Relaxed structures: CuInO2

In CuInO2, every In atom was replaced by Al or Sc. Each began in the structure of CuInO2, and the atoms and the lattice relaxed within its symmetry.

CuInO2 (P4mm), unstable to distortion according to a learned potential, relaxed in PBE:
{"group": "P4mm", "cell": {"a": 3.999, "c": 3.323}, "sites": [["Cu", "1b", 0.5, 0.5, 0.8676], ["In", "1a", 0, 0, 0.2532], ["O", "2c", 0, 0.5, 0.9396]]}

CuAlO2 (P4mm), unstable to distortion according to a learned potential, relaxed in PBE (doubtful):
{"group": "P4mm", "cell": {"a": 3.632, "c": 3.352}, "sites": [["Al", "1a", 0, 0, 0.1229], ["Cu", "1b", 0.5, 0.5, 0.685], ["O", "2c", 0, 0.5, 0.0961]]}
